Relaxed structures: InGaAl2BSb5

In InGaAl2BSb5, every Sb atom was replaced by P or As. Each began in the structure of InGaAl2BSb5, and the atoms and the lattice relaxed within its symmetry.

InGaAl2BSb5 (Cm), relaxed in HSE06 (VASP):
{"group": "Cm", "cell": {"a": 22.33, "b": 4.246, "c": 6.056, "beta": 105.58}, "sites": [["Al", "2a", 0.1905, 0, 0.1938], ["Al", "2a", 0.2926, 0.5, 0.7863], ["B", "2a", 0.1014, 0.5, 0.6161], ["Ga", "2a", 0.0099, 0, 0.0154], ["In", "2a", 0.4063, 0, 0.4038], ["Sb", "2a", 0.0168, 0.5, 0.7619], ["Sb", "2a", 0.0997, 0, 0.4086], ["Sb", "2a", 0.1878, 0.5, 0.9255], ["Sb", "2a", 0.2945, 0, 0.531], ["Sb", "2a", 0.4006, 0.5, 0.1075]]}

InGaAl2BP5 (Cm), relaxed in HSE06 (VASP):
{"group": "Cm", "cell": {"a": 19.837, "b": 3.759, "c": 5.371, "beta": 105.48}, "sites": [["Al", "2a", 0.2082, 0, 0.2143], ["Al", "2a", 0.3103, 0.5, 0.8064], ["B", "2a", 0.398, 0, 0.3792], ["Ga", "2a", 0.489, 0.5, 0.9833], ["In", "2a", 0.0936, 0.5, 0.5944], ["P", "2a", 0.0995, 0, 0.9013], ["P", "2a", 0.2073, 0.5, 0.4695], ["P", "2a", 0.3136, 0, 0.0775], ["P", "2a", 0.4, 0.5, 0.586], ["P", "2a", 0.4805, 0, 0.238]]}

InGaAl2BP5 (Cm), relaxed in PBEsol (VASP):
{"group": "Cm", "cell": {"a": 19.809, "b": 3.749, "c": 5.36, "beta": 105.44}, "sites": [["Al", "2a", 0.1892, 0, 0.1931], ["Al", "2a", 0.2918, 0.5, 0.7862], ["B", "2a", 0.1017, 0.5, 0.6196], ["Ga", "2a", 0.0114, 0, 0.0177], ["In", "2a", 0.4069, 0, 0.4067], ["P", "2a", 0.0197, 0.5, 0.7632], ["P", "2a", 0.0997, 0, 0.4154], ["P", "2a", 0.186, 0.5, 0.921], ["P", "2a", 0.2928, 0, 0.5289], ["P", "2a", 0.4009, 0.5, 0.0982]]}

InGaAl2BP5 (Cm), relaxed in r2SCAN (VASP):
{"group": "Cm", "cell": {"a": 19.849, "b": 3.769, "c": 5.371, "beta": 105.42}, "sites": [["Al", "2a", 0.208, 0, 0.2145], ["Al", "2a", 0.3102, 0.5, 0.8066], ["B", "2a", 0.3981, 0, 0.3783], ["Ga", "2a", 0.4891, 0.5, 0.9835], ["In", "2a", 0.0936, 0.5, 0.5946], ["P", "2a", 0.0995, 0, 0.9017], ["P", "2a", 0.2074, 0.5, 0.4691], ["P", "2a", 0.3133, 0, 0.0768], ["P", "2a", 0.4001, 0.5, 0.5877], ["P", "2a", 0.4807, 0, 0.2372]]}

InGaAl2BAs5 (Cm), relaxed in HSE06 (VASP):
{"group": "Cm", "cell": {"a": 20.618, "b": 3.917, "c": 5.586, "beta": 105.52}, "sites": [["Al", "2a", 0.2079, 0, 0.215], ["Al", "2a", 0.3098, 0.5, 0.8063], ["As", "2a", 0.0998, 0, 0.899], ["As", "2a", 0.2068, 0.5, 0.4686], ["As", "2a", 0.3125, 0, 0.0747], ["As", "2a", 0.3998, 0.5, 0.5884], ["As", "2a", 0.4818, 0, 0.2382], ["B", "2a", 0.398, 0, 0.3797], ["Ga", "2a", 0.4895, 0.5, 0.9837], ["In", "2a", 0.094, 0.5, 0.5963]]}

InGaAl2BAs5 (Cm), relaxed in PBEsol (VASP):
{"group": "Cm", "cell": {"a": 20.61, "b": 3.916, "c": 5.578, "beta": 105.48}, "sites": [["Al", "2a", 0.1897, 0, 0.1931], ["Al", "2a", 0.2921, 0.5, 0.785], ["As", "2a", 0.0183, 0.5, 0.7631], ["As", "2a", 0.0999, 0, 0.4133], ["As", "2a", 0.1872, 0.5, 0.9241], ["As", "2a", 0.2932, 0, 0.5299], ["As", "2a", 0.4005, 0.5, 0.1005], ["B", "2a", 0.1017, 0.5, 0.6195], ["Ga", "2a", 0.0108, 0, 0.0172], ["In", "2a", 0.4064, 0, 0.4043]]}

InGaAl2BAs5 (Cm), relaxed in r2SCAN (VASP):
{"group": "Cm", "cell": {"a": 20.632, "b": 3.929, "c": 5.584, "beta": 105.45}, "sites": [["Al", "2a", 0.2077, 0, 0.2155], ["Al", "2a", 0.3096, 0.5, 0.8066], ["As", "2a", 0.0999, 0, 0.8995], ["As", "2a", 0.207, 0.5, 0.4683], ["As", "2a", 0.3121, 0, 0.0739], ["As", "2a", 0.3999, 0.5, 0.59], ["As", "2a", 0.482, 0, 0.2372], ["B", "2a", 0.398, 0, 0.3787], ["Ga", "2a", 0.4897, 0.5, 0.9837], ["In", "2a", 0.094, 0.5, 0.5966]]}
